Magnetic moments of NiV2P2O10 (P21/c)

The starting structure is Materials Project mp-554784.

VASP relaxed the atoms and the lattice in PBE+U, with PBE PAW potentials (O, P, V_pv, Ni_pv), a 520 eV cutoff, Gaussian smearing of 0.05 eV, U = 3.25 eV on V d, U = 6.2 eV on Ni d and 4×3×3 k-points along the computed cell's own vectors. r2SCAN was run once at that geometry, with no U, from the same starting spins. The spins are collinear and spin–orbit coupling is left out, so no moment has an orbital part. An atom's moment is the part within a sphere round it, so the atoms' moments needn't add up to the cell's. In a test, such moments on V to Ni lay typically 0.2 to 0.4 μB from measured ordered moments. In a test, a search of spin orders like the one below ended with antiparallel spins for three in four known antiferromagnets, and with parallel ones for seven in eight ferromagnets.

Computing times, on virtual CPUs of a shared Intel Xeon server
Method | k-points | Work | Runs | Total CPU time
PBE+U (VASP) | 4×3×3 | 1 cell of 30 atoms, relaxed | 12 | 25 h
r2SCAN (VASP) | 4×3×3 | 1 cell of 30 atoms, fixed geometry | 1 | 6.8 h
A total includes any relaxation, mostly from another method's geometry, and further runs for band edges, spin states, other properties or references, whose cells and meshes can differ.

The PBE+U formation energy is against the pure elements, each relaxed by the same method but with no U on V or Ni. It includes the fitted corrections of Wang et al. (2021) that the Materials Project uses: −0.687 eV for each O, −1.700 eV for each V and −2.541 eV for each Ni. In a test on known compounds, such values lay typically 0.05 eV per atom from measured enthalpies, and over 0.18 in one case of ten. It doesn't show whether the crystal is stable against other compounds.

The crystal is monoclinic, P21/c (No. 14), with a = 6.428 Å, b = 7.410 Å, c = 7.376 Å, β = 90.1°. These and the sites are of the conventional cell, and the computed one has 30 atoms.

Element | Site | Position | Spin moment in PBE+U (μB) | Spin moment in r2SCAN (μB)
O | 4e | 0.7787, 0.0039, 0.2047 | 0.02 | 0.04
O | 4e | 0.2278, 0.8352, 0.1105 | −0.07 | −0.08
O | 4e | 0.0611, 0.2464, 0.1225 | 0.01 | 0.03
O | 4e | 0.4448, 0.2576, 0.1472 | 0.00 | 0.01
O | 4e | 0.2589, 0.0096, 0.4540 | 0.01 | 0.01
P | 4e | 0.2507, 0.3771, 0.1279 | 0.01 | 0.01
V | 4e | 0.7436, 0.2783, 0.1645 | 1.07 | 1.07
Ni | 2a | 0, 0, 0 | 1.80 | 1.68

Property | Method and value
Net spin moment of the 30-atom cell | PBE+U gives 8.00 μB, r2SCAN gives 8.00 μB
Formation energy | PBE+U gives −2.478 eV/atom
Volume | PBE+U gives 11.71 Å³ per atom

In PBE+U the state given has parallel spins, and a gap at the computed k-points. Its spins started with sizes of 3 μB on V and 3 μB on Ni. The crystal was first relaxed from a start with parallel spins, and two other patterns of signs were then tried at that geometry. The first state is the one given. The nearest other had antiparallel spins that cancel, and lay 9 meV per atom of Ni or V above it. So small a difference leaves the true order open. The relaxation kept the symmetry of the atoms and their starting spins. Any distortions of under 0.02 Å were then averaged out.